Computed properties of Fe4Co3NiB4 (Amm2)

The starting structure is that of Fe2B (I4/mcm), with 1/8 of the Fe replaced by Ni and 3/8 of the Fe replaced by Co in one ordered arrangement.

The geometry is from r2SCAN (VASP, 520 eV cutoff) under symmetry constraints. Values from PBEsol (VASP) and the machine-learned potential PET-OMat-S follow a separate relaxation.

Computing times, on virtual CPUs of a shared Intel Xeon server
Method | k-points | One run
r2SCAN (VASP) | 5×9×9 | not given
PBEsol (VASP) | 5×9×9 | not given
rSCAN (VASP) | 5×9×9 | not given
MS1 (VASP) | 5×9×9 | not given
PET-OMat-S | n/a | under 1 s on 1 CPU
PBEsol+DMFT (w2dynamics) | 10×10×6 | 14 min on 16 CPUs
One run is the wall time to compute the 12-atom cell from scratch, at fixed geometry with those k-points, plus any analysis of its bands, orbitals and charges, which differs between methods. DMFT's k-points and times are for primitive cells, which can have fewer atoms, and one run covers its bands and all the iterations of its loop.

r2SCAN tends to overstate a metal's moments. Optical values are for the mean permittivity over polarisations, from direct transitions, broadened by 0.1 eV or more, and lack excitons, local fields and phonons. They have a k-mesh of their own (8×12×12), which can leave them a few per cent off. Free electrons have Gaussian fillings of 0.2 eV here, and an assumed damping of 0.1 eV. In tests on known metals, the reflectance of orange or red light was typically 5 points off, but up to 30 in coloured ones such as copper and gold. The spins were started parallel, and another order may lie lower.

Formation energy (eV/atom): r2SCAN gives −0.222, PBEsol gives −0.336, PET-OMat-S gives −0.275
Spin moment per atom (μB): r2SCAN gives 1.14, PBEsol gives 0.76
Volume per atom (Å³): r2SCAN gives 8.90, PBEsol gives 8.50, PET-OMat-S gives 8.84
Reflectance at 589 nm (%): r2SCAN gives 54.4, PBEsol gives 56.4

It has no band gap in r2SCAN, and the states at the Fermi level are mainly Co d and Fe d. In GPAW, PBEsol gives a reflectance at 589 nm of 51.5% (while in VASP it gives 56.4%). Dynamical mean-field theory (PBEsol+DMFT in w2dynamics; U = 7.3 eV and J = 0.88 eV on Co d; U = 6.6 eV and J = 0.82 eV on Fe d; U = 8.5 eV and J = 0.93 eV on Ni d) describes the paramagnet at 600 K. Such results depend on U and J. The paramagnet is a metal whose quasiparticles are damped, so its mass enhancement is rough. It has a mass enhancement of 2.2 and unscreened d moments of up to 1.1 μB.

At 0 K, PET-OMat-S finds no imaginary vibration in a supercell of 48 atoms.

The crystal is orthorhombic (Amm2). Its primitive cell in POSCAR format:
Fe4Co3NiB4
1.0
7.0735 0 0
0 2.0835 3.6218
0 -2.0835 3.6218
B Fe Co Ni
4 4 3 1
Direct
0.7575 0.7558 0.2448
0.7575 0.2448 0.7558
0.2425 0.2448 0.7558
0.2425 0.7558 0.2448
0.332 0.7501 0.7501
0.5 0.0836 0.0836
0.668 0.7501 0.7501
0.5 0.4173 0.4173
0.8315 0.2512 0.2512
0.1685 0.2512 0.2512
0 0.9104 0.9104
0 0.5848 0.5848